Relaxed structures: NpCl4

In NpCl4, every Cl atom was replaced by F or Br. Each began in the structure of NpCl4, and the atoms and the lattice relaxed within its symmetry.

NpF4 (I41/amd), spin-polarized, relaxed in r2SCAN:
{"group": "I4_1/amd", "origin": 2, "cell": {"a": 6.994, "c": 6.574}, "sites": [["F", "16h", 0, 0.0592, 0.6751], ["Np", "4b", 0, 0.25, 0.375]]}

NpBr4 (I41/amd), spin-polarized, relaxed in r2SCAN:
{"group": "I4_1/amd", "origin": 2, "cell": {"a": 8.777, "c": 8.256}, "sites": [["Br", "16h", 0, 0.0603, 0.6935], ["Np", "4b", 0, 0.25, 0.375]]}
